LiPtInPb (F-43m)

The starting structure is that of LiPtIn2 (Fm-3m), with half of the In replaced by Pb in one ordered arrangement.

How was it computed?
We optimised the atoms and lattice with plane-wave PBEsol in Quantum ESPRESSO, keeping the symmetry. We then ran PBE+SOC (VASP) on the result. For comparison we relaxed it with the machine-learned potential PET-OMat-S.

Computing times, on virtual CPUs of a shared server
Method | k-points | One run
PBEsol (Quantum ESPRESSO) | 10×10×10 | 2.3 min on 1 CPU
PBE+SOC (VASP) | 10×10×10 | not given
SCAN (VASP) | 10×10×10 | not given
PET-OMat-S | n/a | under 1 s on 1 CPU
One run is the wall time to compute the 4-atom cell from scratch, at fixed geometry with those k-points, plus any analysis of its bands, orbitals and charges, which differs between methods.

A machine-learned potential finds that this structure, once disturbed, distorts and gains at least 46 meV per atom. The density of states is a broadened average over interpolated bands, and can be 20% or more from the value at the Fermi level itself. The Fermi velocity is from interpolated bands, which at times puts it 10 to 20% too low.

Where are the atoms?
The crystal is cubic (F-43m). Its primitive cell in fractional coordinates:
a, b, c = 4.742, 4.742, 4.742 Å; α, β, γ = 60°, 60°, 60°
Li 0 0 0
In 0.75 0.75 0.75
Pt 0.5 0.5 0.5
Pb 0.25 0.25 0.25

What is known of its stability?
At 0 K, PET-OMat-S finds it unstable, with imaginary vibration in a supercell of 32 atoms (down to 28i cm⁻¹).

What does the calculation predict?
Property | PBEsol | PBE+SOC | PET-OMat-S
Formation energy (eV/atom) | −0.332 | n/a | −0.324
Volume per atom (Å³) | 18.85 | n/a | 19.96
Bulk modulus (GPa) | n/a | n/a | 62
Density of states at E_F (states/eV per atom) | 0.33 | 0.34 | n/a
Mean Fermi velocity (10⁵ m/s) | 8.6 | 7.6 | n/a

It has no band gap in PBEsol.